Crystal record: Li2YbErF8 (I-4)

Li2YbErF8 was built from LiYbF4 (I41/a) by replacing 50% of the Yb by Lu in an ordered pattern, then replacing Lu by Er.

How was it computed?
VASP relaxed the cell in PBEsol, with PBE PAW potentials (Li_sv, F, Er, Yb_3), a 520 eV cutoff, Gaussian smearing of 0.02 eV. That geometry also served for the hybrid HSE06 (VASP).

Computing times, on virtual CPUs of a shared Intel Xeon server
Method | k-points | One run
PBEsol (VASP) | 7×7×7 | 5.4 min on 16 CPUs
r2SCAN (VASP) | 7×7×7 | 15 min on 12 CPUs
r2SCAN0 (VASP) | 3×3×3 | 19 min on 16 CPUs
HSE06 (VASP) | 3×3×3 | 23 min on 16 CPUs
One run is the wall time to compute the 12-atom cell from scratch, at fixed geometry with those k-points, plus any analysis of its bands, orbitals and charges, which differs between methods. Semilocal runs correct the energies, forces and stresses of r2SCAN0 (VASP) and HSE06 (VASP) for a coarse k-mesh, and a single run's time leaves them out.

PBEsol: The 4f electrons are frozen in the core as in Yb3+, so there are no 4f levels or moments; without U the 4f levels lie too near the Fermi level. HSE06: The 4f electrons are frozen in the core as in Yb3+, so there are no 4f levels or moments; an open 4f shell can settle in one of several states. PBEsol (VASP): The Yb_3 pseudopotential probably shares the error of its neighbour Lu_3, which makes bonds to O and F up to about 1% shorter than in all-electron runs with the same functional, and volumes up to 4% smaller. The HSE06 k-mesh is coarse, which can put its gap about 0.05 eV off. The spins were started parallel, and another order may lie lower.

Where are the atoms?
The crystal is tetragonal (I-4). Its primitive cell in extended XYZ format, in Å:
12
Lattice="-2.5603 2.5603 5.2618 2.5603 -2.5603 5.2618 2.5603 2.5603 -5.2618" pbc="T T T"
Li 0 2.56 2.631
Li 0 0 0
F 0.88 1.443 -0.851
F -0.843 1.115 3.517
F 1.115 0.843 7.006
F -1.117 1.68 6.113
F 1.68 1.117 4.411
F 3.403 1.445 -1.744
F 1.445 1.718 1.744
F 3.678 0.88 0.851
Er 2.56 0 2.631
Yb 0 0 5.262

What does the calculation predict?
Band gap (eV): PBEsol gives 0.74, HSE06 gives 7.97
Formation energy (eV/atom): PBEsol gives −3.742
Spin moment per atom (μB): PBEsol gives 0.25, HSE06 gives 0.25
Volume per atom (Å³): PBEsol gives 11.50

In PBEsol the valence edge is mainly Er f; the conduction edge is mainly Er f. r2SCAN0 typically makes a semiconductor's gap 0.7 eV too wide. The hybrid r2SCAN0 in the program VASP disagrees on the band gap, giving 10.19 eV. The Bethe-Salpeter method HSE06+BSE in the program VASP has no result, as its attraction between an electron and a hole came out nearly as large as the gap, or larger.

What is known of its stability?
At 0 K, the machine-learned potential SevenNet-0 finds no imaginary vibration at the zone centre.